Computed properties of SrCaTiSnO6 (Pmm2)

This crystal was modelled from Ba2TiSnO6 (Pm; itself made from BaTiO3 by substitution) by replacing 50% of the Ba by Sr in an ordered pattern, then replacing Ba by Ca.

How was it computed?
LDA: plane-wave DFT, gave the structure
HSE06: hybrid DFT, at the LDA geometry
MACE-MPA-0: machine-learned potential, relaxed for itself

Computing times, on virtual CPUs of a shared Intel Xeon (Granite Rapids) server
Method | k-points | One run
LDA | 4×4×6 | 36 s on 1 CPU
r2SCAN | 4×4×6 | 78 s on 1 CPU
HSE06 | 3×3×3 | 2 min on 2 CPUs
MACE-MPA-0 | n/a | under 1 s on 1 CPU
One run is the wall time to compute the 10-atom cell from scratch, at fixed geometry with those k-points, plus any analysis of its bands, orbitals and charges, which differs between methods.

A machine-learned potential finds that this structure, once disturbed, distorts and gains at least 45 meV per atom. The HSE06 k-mesh misses a band edge, which was reached by a step of 0.36 eV along the LDA bands.

Where are the atoms?
The crystal is orthorhombic (Pmm2). Its primitive cell in POSCAR format:
SrCaTiSnO6
1.0
0 5.5207 0
0.0113 0 -5.5034
-4.0231 0 -0.0082
O Ti Sn Sr Ca
6 1 1 1 1
Direct
0.2583 0.75 0.5411
0 0.4942 0.0125
0.7417 0.75 0.5411
0.7417 0.2385 0.5411
0.5 0.9942 0.0281
0.2583 0.2385 0.5411
0.5 0.9942 0.4712
0 0.4942 0.5042
0 0.9942 0.9792
0.5 0.4942 0.8983

What does the calculation predict?
Method | Band gap (eV) | Formation energy (eV/atom) | Volume per atom (Å³) | Harmonic-mean electron mass (m_e)
LDA | 3.19 | −2.996 | 12.22 | 1.726
HSE06 | 4.95 | n/a | n/a | n/a
MACE-MPA-0 | n/a | −2.781 | 13.10 | n/a

In LDA the gap is indirect; the valence edge is mainly O p; the conduction edge is mainly Ti d.

What is known of its stability?
At 0 K, LDA finds it unstable, with imaginary vibration at the zone centre (down to 92i cm⁻¹).